SrIn4AgPd2 (Immm)

SrIn4AgPd2 was built from SrMg5Pd2 (Immm) by replacing 80% of the Mg by In in an ordered pattern, then replacing Mg by Ag.

The geometry is from r2SCAN (500 eV cutoff) under symmetry constraints. Values from the hybrid HSE06, PBEsol and the machine-learned potential PET-OMat-S follow a separate relaxation.

Computing times, on virtual CPUs of a shared AMD EPYC server
Method | k-points | One run
r2SCAN | 9×9×9 | 2.5 min on 1 CPU
PBEsol | 9×9×9 | 1.7 min on 1 CPU
r2SCAN+SOC | 9×9×9 | 97 s on 4 CPUs
HSE06 | 7×7×7 | 53 s on 8 CPUs
HISS | 7×7×7 | 54 s on 8 CPUs
PET-OMat-S | n/a | under 1 s on 1 CPU
One run is the wall time to compute the 8-atom cell from scratch, at fixed geometry with those k-points, plus any analysis of its bands, orbitals and charges, which differs between methods.

HSE06 tends to make a metal's bands too wide and its moments too large, so a GGA is often nearer to measurement. The density of states is a broadened average over interpolated bands, and can be 20% or more from the value at the Fermi level itself.

The crystal is orthorhombic (Immm). Its primitive cell in POSCAR format:
SrIn4AgPd2
1.0
-2.0093 4.0377 5.5358
2.0093 -4.0377 5.5358
2.0093 4.0377 -5.5358
Ag In Sr Pd
1 4 1 2
Direct
0.5 0 0.5
0.548 0.3551 0.1929
0.452 0.6449 0.8071
0.1621 0.3551 0.8071
0.8379 0.6449 0.1929
0 0 0
0.2484 0.7484 0.5
0.7516 0.2516 0.5

Formation energy (eV/atom): r2SCAN gives −0.522, HSE06 gives −0.560, PBEsol gives −0.472, PET-OMat-S gives −0.464
Volume per atom (Å³): r2SCAN gives 22.46, HSE06 gives 22.52, PBEsol gives 21.79, PET-OMat-S gives 23.22
Bulk modulus (GPa): HSE06 gives 65, PBEsol gives 73, PET-OMat-S gives 60
Density of states at E_F (states/eV per atom): r2SCAN gives 0.37, HSE06 gives 0.32, PBEsol gives 0.37
Shear modulus (GPa): HSE06 gives 28, PBEsol gives 28, PET-OMat-S gives 22
Debye temperature from elasticity (K): HSE06 gives 221, PBEsol gives 220, PET-OMat-S gives 196

It has no band gap in r2SCAN. It has none in HSE06 or HISS either.

At 0 K, r2SCAN finds no imaginary vibration at the zone centre.